Crystal record: LaCeCu2Sn2 (P-6m2)

This crystal was modelled from LaCuSn (P63/mmc) by making a 2 + 2 superlattice of La and Ce (0001) planes.

Method
The geometry is from PBEsol (420 eV cutoff) under symmetry constraints. Values from the machine-learned potential SevenNet-0 follow a separate relaxation.

Computing times, on virtual CPUs of a shared Intel Xeon (Granite Rapids) server
Method | k-points | One run
PBEsol | 8×8×2 | 2.3 min on 6 CPUs
SevenNet-0 | n/a | under 1 s on 1 CPU
One run is the wall time to compute the 12-atom cell from scratch, at fixed geometry with those k-points, plus any analysis of its bands, orbitals and charges, which differs between methods.

The density of states is a broadened average over interpolated bands, and can be 20% or more from the value at the Fermi level itself. The orbitals' densities at the program's own Fermi level add up to more than the PBEsol density of states. Two such values in three are over 10% too low, and some by half. Bulk LaCeCu2Sn2 (2 + 2 superlattice) was computed with parallel spins. At its relaxed geometry under PBEsol, one antiparallel start ends within 15 meV per magnetic atom, so the true order is left open. A review of the runs doubts the density of states, as the average over energy may be far from the value at the Fermi level itself, and can even change the other way. A review of the runs doubts the density of states, as the average over energy may be centred away from the program's own Fermi level.

Properties
Property | PBEsol | SevenNet-0
Formation energy (eV/atom) | −0.522 | −0.549
Spin moment per atom (μB) | 0.12 | n/a
Volume per atom (Å³) | 23.12 | 24.11
Bulk modulus (GPa) | n/a | 61
Density of states within 0.4 eV of E_F (states/eV per atom) | 1.31 | n/a

It has no band gap in PBEsol.

Stability
At 0 K, SevenNet-0 finds it unstable, with imaginary vibration at the zone centre (down to 35i cm⁻¹).

Structure
The crystal is hexagonal (P-6m2). Its primitive cell in fractional coordinates:
a, b, c = 4.526, 4.526, 15.641 Å; α, β, γ = 90°, 90°, 120°
Cu 0.3333 0.6667 0.375
Cu 0.3333 0.6667 0.875
Cu 0.6667 0.3333 0.1571
Cu 0.6667 0.3333 0.5929
Sn 0.6667 0.3333 0.375
Sn 0.6667 0.3333 0.875
Sn 0.3333 0.6667 0.1355
Sn 0.3333 0.6667 0.6145
Ce 0 0 0.2557
Ce 0 0 0.4943
La 0 0 0.745
La 0 0 0.005